Relaxed structures: Pb5S3Te2

In Pb5S3Te2, every Pb atom was replaced by Ge or Sn. Each began in the structure of Pb5S3Te2, and the atoms and the lattice relaxed within its symmetry.

Sn5S3Te2 (R-3m), held on the lattice of Pb5S3Te2, relaxed in PBEsol (VASP):
{"group": "R-3m", "cell": {"a": 4.323, "c": 52.904}, "sites": [["S", "3a", 0, 0, 0], ["S", "6c", 0, 0, 0.3949], ["Sn", "3b", 0, 0, 0.5], ["Sn", "6c", 0, 0, 0.0918], ["Sn", "6c", 0, 0, 0.3027], ["Te", "6c", 0, 0, 0.2041]]}
